Relaxed structures: Pd3Ni4

The amount of Mn in Pd3Ni4 was varied, by putting it in place of one Ni atom (site 4 of 4) in cells of 28 and 7 atoms. In each cell the atoms and the lattice relaxed.

Pd3Ni4 (R3m), spin-polarized, relaxed in PBEsol:
{"group": "R3m", "cell": {"a": 2.625, "c": 43.686}, "sites": [["Ni", "3a", 0, 0, 0.2892], ["Ni", "3a", 0, 0, 0.7093], ["Ni", "3a", 0, 0, 0.8592], ["Ni", "3a", 0, 0, 0.9993], ["Pd", "3a", 0, 0, 0.1447], ["Pd", "3a", 0, 0, 0.4242], ["Pd", "3a", 0, 0, 0.5741]]}

Mn substituting for Ni (site 4 of 4) in Pd3Ni4 (R3m), 6.25% Mn, spin-polarized, relaxed in PBEsol:
{"group": "R3m", "cell": {"a": 5.257, "c": 43.828}, "sites": [["Mn", "3a", 0, 0, 0.7891], ["Ni", "3a", 0, 0, 0.2103], ["Ni", "3a", 0, 0, 0.3584], ["Ni", "3a", 0, 0, 0.4991], ["Ni", "9b", 0.0011, 0.5005, 0.2095], ["Ni", "9b", 0.167, 0.3339, 0.1224], ["Ni", "9b", 0.1672, 0.3344, 0.6924], ["Ni", "9b", 0.1687, 0.3373, 0.8332], ["Pd", "3a", 0, 0, 0.0741], ["Pd", "3a", 0, 0, 0.6447], ["Pd", "3a", 0, 0, 0.9242], ["Pd", "9b", 0.0003, 0.5001, 0.6445], ["Pd", "9b", 0.001, 0.5005, 0.0736], ["Pd", "9b", 0.1668, 0.3336, 0.2577]]}

Mn substituting for Ni (site 4 of 4) in Pd3Ni4 (R3m), 6.25% Mn, spin-polarized, relaxed in r2SCAN:
{"group": "R3m", "cell": {"a": 5.314, "c": 44.164}, "sites": [["Mn", "3a", 0, 0, 0.2893], ["Ni", "3a", 0, 0, 0.7107], ["Ni", "3a", 0, 0, 0.8581], ["Ni", "3a", 0, 0, 0.9984], ["Ni", "9b", 0.0008, 0.5004, 0.2889], ["Ni", "9b", 0.0026, 0.5013, 0.7097], ["Ni", "9b", 0.1675, 0.335, 0.1922], ["Ni", "9b", 0.1714, 0.3428, 0.3337], ["Pd", "3a", 0, 0, 0.145], ["Pd", "3a", 0, 0, 0.424], ["Pd", "3a", 0, 0, 0.5744], ["Pd", "9b", 0.0004, 0.5002, 0.1448], ["Pd", "9b", 0.0023, 0.5012, 0.5732], ["Pd", "9b", 0.1669, 0.3338, 0.7575]]}

Mn substituting for Ni (site 4 of 4) in Pd3Ni4 (R3m), 25% Mn, spin-polarized, relaxed in PBEsol:
7
Lattice="-2.6596 0 0 1.3298 -2.3032 0 1.3298 0.7677 14.5954" pbc="T T T"
Mn 0 -1.535 1.936
Pd -1.33 -0.768 4.088
Ni 0 0 6.213
Pd 0 -1.535 8.277
Pd 1.33 -0.768 10.6
Ni 0 0 12.675
Ni -1.33 0.768 14.592

Mn substituting for Ni (site 4 of 4) in Pd3Ni4 (R3m), 25% Mn, spin-polarized, relaxed in r2SCAN:
7
Lattice="-2.7023 0 0 1.3512 -2.3403 0 1.3512 0.7801 14.6777" pbc="T T T"
Mn 0 -1.56 1.944
Pd -1.351 -0.78 4.125
Ni 0 0 6.255
Pd 0 -1.56 8.314
Pd 1.351 -0.78 10.672
Ni 0 0 12.738
Ni 0 -1.56 14.662
